Relaxed structures: BaCaOS

In BaCaOS, every S atom was replaced by Se or Te. Each began in the structure of BaCaOS, and the atoms and the lattice relaxed within its symmetry.

BaCaOS (P63mc), relaxed in LDA (VASP):
{"group": "P6_3mc", "cell": {"a": 4.205, "c": 12.706}, "sites": [["Ba", "2b", "1/3", "2/3", 0.9944], ["Ca", "2a", 0, 0, 0.2298], ["O", "2a", 0, 0, 0.0635], ["S", "2b", "1/3", "2/3", 0.3173]]}

BaCaOS (P63mc), relaxed in BEEF-vdW (VASP):
{"group": "P6_3mc", "cell": {"a": 4.323, "c": 13.19}, "sites": [["Ba", "2b", "1/3", "2/3", 0.9945], ["Ca", "2a", 0, 0, 0.2294], ["O", "2a", 0, 0, 0.0655], ["S", "2b", "1/3", "2/3", 0.3156]]}

BaCaOS (P63mc), relaxed in LC-ωPBE (our DFT code):
{"group": "P6_3mc", "cell": {"a": 4.275, "c": 13.041}, "sites": [["Ba", "2b", "1/3", "2/3", 0.994], ["Ca", "2a", 0, 0, 0.2291], ["O", "2a", 0, 0, 0.0652], ["S", "2b", "1/3", "2/3", 0.3168]]}

BaCaOSe (P63mc), relaxed in PBEsol (our DFT code):
{"group": "P6_3mc", "cell": {"a": 4.323, "c": 13.19}, "sites": [["Ba", "2b", "1/3", "2/3", 0.9972], ["Ca", "2a", 0, 0, 0.2243], ["O", "2a", 0, 0, 0.0637], ["Se", "2b", "1/3", "2/3", 0.3198]]}

BaCaOSe (P63mc), relaxed in LDA (VASP):
{"group": "P6_3mc", "cell": {"a": 4.282, "c": 13.018}, "sites": [["Ba", "2b", "1/3", "2/3", 0.9974], ["Ca", "2a", 0, 0, 0.2247], ["O", "2a", 0, 0, 0.0629], ["Se", "2b", "1/3", "2/3", 0.32]]}

BaCaOSe (P63mc), relaxed in BEEF-vdW (VASP):
{"group": "P6_3mc", "cell": {"a": 4.421, "c": 13.497}, "sites": [["Ba", "2b", "1/3", "2/3", 0.9977], ["Ca", "2a", 0, 0, 0.2245], ["O", "2a", 0, 0, 0.0649], ["Se", "2b", "1/3", "2/3", 0.3178]]}

BaCaOSe (P63mc), relaxed in HSE06 (our DFT code):
{"group": "P6_3mc", "cell": {"a": 4.369, "c": 13.363}, "sites": [["Ba", "2b", "1/3", "2/3", 0.9978], ["Ca", "2a", 0, 0, 0.2239], ["O", "2a", 0, 0, 0.0648], ["Se", "2b", "1/3", "2/3", 0.3186]]}

BaCaOSe (P63mc), relaxed in LC-ωPBE (our DFT code):
{"group": "P6_3mc", "cell": {"a": 4.363, "c": 13.326}, "sites": [["Ba", "2b", "1/3", "2/3", 0.9969], ["Ca", "2a", 0, 0, 0.2244], ["O", "2a", 0, 0, 0.0647], ["Se", "2b", "1/3", "2/3", 0.319]]}

BaCaOTe (P63mc), relaxed in PBEsol (our DFT code):
{"group": "P6_3mc", "cell": {"a": 4.46, "c": 13.837}, "sites": [["Ba", "2b", "1/3", "2/3", 0.0024], ["Ca", "2a", 0, 0, 0.2154], ["O", "2a", 0, 0, 0.0632], ["Te", "2b", "1/3", "2/3", 0.3239]]}

BaCaOTe (P63mc), relaxed in LDA (VASP):
{"group": "P6_3mc", "cell": {"a": 4.411, "c": 13.68}, "sites": [["Ba", "2b", "1/3", "2/3", 0.0028], ["Ca", "2a", 0, 0, 0.2156], ["O", "2a", 0, 0, 0.0623], ["Te", "2b", "1/3", "2/3", 0.3242]]}

BaCaOTe (P63mc), relaxed in BEEF-vdW (VASP):
{"group": "P6_3mc", "cell": {"a": 4.58, "c": 14.118}, "sites": [["Ba", "2b", "1/3", "2/3", 0.0029], ["Ca", "2a", 0, 0, 0.216], ["O", "2a", 0, 0, 0.0645], ["Te", "2b", "1/3", "2/3", 0.3215]]}

BaCaOTe (P63mc), relaxed in HSE06 (our DFT code):
{"group": "P6_3mc", "cell": {"a": 4.521, "c": 13.988}, "sites": [["Ba", "2b", "1/3", "2/3", 0.0028], ["Ca", "2a", 0, 0, 0.2154], ["O", "2a", 0, 0, 0.0644], ["Te", "2b", "1/3", "2/3", 0.3224]]}

BaCaOTe (P63mc), relaxed in LC-ωPBE (our DFT code):
{"group": "P6_3mc", "cell": {"a": 4.517, "c": 13.933}, "sites": [["Ba", "2b", "1/3", "2/3", 0.0021], ["Ca", "2a", 0, 0, 0.216], ["O", "2a", 0, 0, 0.0643], ["Te", "2b", "1/3", "2/3", 0.3226]]}

BaCaOSe (P63mc), held on the lattice of BaCaOS, relaxed in r2SCAN (our DFT code):
{"group": "P6_3mc", "cell": {"a": 4.296, "c": 12.993}, "sites": [["Ba", "2b", "1/3", "2/3", 0.9975], ["Ca", "2a", 0, 0, 0.2251], ["O", "2a", 0, 0, 0.0628], ["Se", "2b", "1/3", "2/3", 0.3195]]}

BaCaOSe (P63mc), held on the lattice of BaCaOS, relaxed in PBEsol (our DFT code):
{"group": "P6_3mc", "cell": {"a": 4.241, "c": 12.885}, "sites": [["Ba", "2b", "1/3", "2/3", 0.9969], ["Ca", "2a", 0, 0, 0.2249], ["O", "2a", 0, 0, 0.062], ["Se", "2b", "1/3", "2/3", 0.3212]]}

BaCaOSe (P63mc), held on the lattice of BaCaOS, relaxed in LDA (VASP):
{"group": "P6_3mc", "cell": {"a": 4.205, "c": 12.707}, "sites": [["Ba", "2b", "1/3", "2/3", 0.9973], ["Ca", "2a", 0, 0, 0.2254], ["O", "2a", 0, 0, 0.0612], ["Se", "2b", "1/3", "2/3", 0.3212]]}

BaCaOSe (P63mc), held on the lattice of BaCaOS, relaxed in BEEF-vdW (VASP):
{"group": "P6_3mc", "cell": {"a": 4.323, "c": 13.189}, "sites": [["Ba", "2b", "1/3", "2/3", 0.9969], ["Ca", "2a", 0, 0, 0.225], ["O", "2a", 0, 0, 0.0634], ["Se", "2b", "1/3", "2/3", 0.3197]]}

BaCaOSe (P63mc), held on the lattice of BaCaOS, relaxed in HSE06 (our DFT code):
{"group": "P6_3mc", "cell": {"a": 4.279, "c": 13.066}, "sites": [["Ba", "2b", "1/3", "2/3", 0.9971], ["Ca", "2a", 0, 0, 0.2244], ["O", "2a", 0, 0, 0.0632], ["Se", "2b", "1/3", "2/3", 0.3203]]}

BaCaOSe (P63mc), held on the lattice of BaCaOS, relaxed in LC-ωPBE (our DFT code):
{"group": "P6_3mc", "cell": {"a": 4.275, "c": 13.041}, "sites": [["Ba", "2b", "1/3", "2/3", 0.9964], ["Ca", "2a", 0, 0, 0.2249], ["O", "2a", 0, 0, 0.0632], ["Se", "2b", "1/3", "2/3", 0.3205]]}
